Y2CoWO6 (R-3)

This crystal was modelled from La2CoCrO6 (R-3) by replacing La by Y, then replacing Cr by W. Under PBEsol, the cell relaxed in another spin state than its last run found. The relaxed state has a net moment of 1.0 μB per cell, against 3.0, and lies 0.017 eV per cell higher. The last PBEsol run on this cell left a force of 0.14 eV/Å and a stress of 1.6 GPa, so it isn't at rest in the electronic state that this run found.

Method
Structure relaxed by PBEsol in our DFT code. Also run on that structure: the hybrid HSE06 (our DFT code) and r2SCAN-L (VASP). Relaxed separately: the machine-learned potential PET-OMat-S.

Computing times, on virtual CPUs of a shared Intel Xeon server
Method | k-points | One run
PBEsol (our DFT code) | 7×7×7 | 1.8 min on 1 CPU
r2SCAN-L (VASP) | 7×7×7 | not given
r2SCAN (Quantum ESPRESSO) | 7×7×7 | not given
HSE06 (our DFT code) | 7×7×7 | 1.9 min on 8 CPUs
HSEsol (our DFT code) | 4×4×4 | 2 min on 2 CPUs
HSE06 (VASP) | 4×4×4 | not given
PET-OMat-S | n/a | under 1 s on 1 CPU
PBEsol+DMFT (w2dynamics) | 8×8×8 | not given
One run is the wall time to compute the 10-atom cell from scratch, at fixed geometry with those k-points, plus any analysis of its bands, orbitals and charges, which differs between methods. DMFT's k-points and times are for primitive cells, which can have fewer atoms, and one run covers its bands and all the iterations of its loop.

Spin-orbit coupling is left out of the properties listed below, though the crystal holds W. r2SCAN-L is an orbital-free form of r2SCAN, which takes the density's Laplacian in place of the kinetic energy density. r2SCAN-L typically makes a semiconductor's gap 0.8 eV too narrow. Bulk Y2CoWO6 was computed with parallel spins. At its relaxed geometry under PBEsol, the lower of two antiparallel starts ends within 15 meV per magnetic atom, so the true order is left open. A review of the runs doubts the band gap and spin moment per atom from r2SCAN (Quantum ESPRESSO), as the run may have ended in a false, metastable or unconverged electronic or spin state.

Structure
Trigonal, R-3 (No. 148, hexagonal axes), with a = 5.625 Å, c = 12.461 Å
O 18f (0.0608, 0.3372, 0.0865)
W 3b (0, 0, 1/2)
Co 3a (0, 0, 0)
Y 6c (0, 0, 0.2356)

Properties
Band gap (eV): PBEsol gives 0.13, HSE06 gives 1.09, r2SCAN-L gives 0.48
Formation energy (eV/atom): PBEsol gives −2.434
Spin moment per atom (μB): PBEsol gives 0.30, HSE06 gives 0.30, r2SCAN-L gives 0.30
Volume per atom (Å³): PBEsol gives 11.38, PET-OMat-S gives 12.56

The PBEsol gap is so narrow that the bands may be crossed or inverted. In VASP, PBEsol converged to another spin state. r2SCAN in the program Quantum ESPRESSO disagrees on the spin moment per atom, giving 0.11 μB. Dynamical mean-field theory (PBEsol+DMFT in w2dynamics; U = 8.1 eV and J = 0.88 eV on Co d; a static U of 8 eV on O p) describes the paramagnet at 600 K. Such results depend on U and J, and some true Mott insulators stay metals. The paramagnet is a metal whose carriers scatter off the localised d electrons of Co, so no mass enhancement is given. It has unscreened d moments of up to 1.9 μB.

Stability
At 0 K, PET-OMat-S finds it unstable, with imaginary vibration at the zone centre (down to 91i cm⁻¹).